Orthorhombic LaAuS2 from first principles

The starting structure is a calculated one from the Alexandria database (agm003138024).

How was it computed?
Structure relaxed by HSE06 in the program VASP. Relaxed separately: r2SCAN (VASP) and the machine-learned potential MACE-MPA-0.

Computing times, on virtual CPUs of a shared Intel Xeon server
Method | k-points | One run
HSE06 (VASP) | 3×3×4 | 4.8 min on 16 CPUs
r2SCAN (VASP) | 4×4×6 | 4.4 min on 2 CPUs
DD-RSH-CAM (VASP) | 2×2×3 | 3.8 min on 4 CPUs
MACE-MPA-0 | n/a | under 1 s on 1 CPU
One run is the wall time to compute the 8-atom cell from scratch, at fixed geometry with those k-points, plus any analysis of its bands, orbitals and charges, which differs between methods. One run of DD-RSH-CAM (VASP) leaves out the run for its permittivity. Semilocal runs correct the energies, forces and stresses of HSE06 (VASP) for a coarse k-mesh, and a single run's time leaves them out.

The formation energy's elemental references include the S8 molecule. The HSE06 k-mesh is coarse, which can put its gap about 0.05 eV off.

Where are the atoms?
The crystal is orthorhombic (Pnnm). Its primitive cell in fractional coordinates:
a, b, c = 6.325, 7.328, 4.444 Å; α, β, γ = 90°, 90°, 90°
S 0.2938 0.3124 0
S 0.7062 0.6876 0
S 0.7938 0.1876 0.5
S 0.2062 0.8124 0.5
La 0 0 0
La 0.5 0.5 0.5
Au 0 0.5 0
Au 0.5 0 0.5

La has 6 S at 2.92 to 2.95 Å.

What does the calculation predict?
Band gap (eV): HSE06 gives 2.44, r2SCAN gives 1.93
Formation energy (eV/atom): HSE06 gives −1.553, r2SCAN gives −1.621, MACE-MPA-0 gives −1.416
Volume per atom (Å³): HSE06 gives 25.75, r2SCAN gives 25.66, MACE-MPA-0 gives 25.82
Bulk modulus (GPa): MACE-MPA-0 gives 46
Harmonic-mean electron mass (m_e): r2SCAN gives 0.389

In HSE06 the gap is nearly direct. PBEsol in the program GPAW has no result, as it didn't converge within the allowed steps. LDA in the program GPAW has no result, as it didn't converge within the allowed steps.

What is known of its stability?
At 0 K, MACE-MPA-0 finds no imaginary vibration in a supercell of 32 atoms.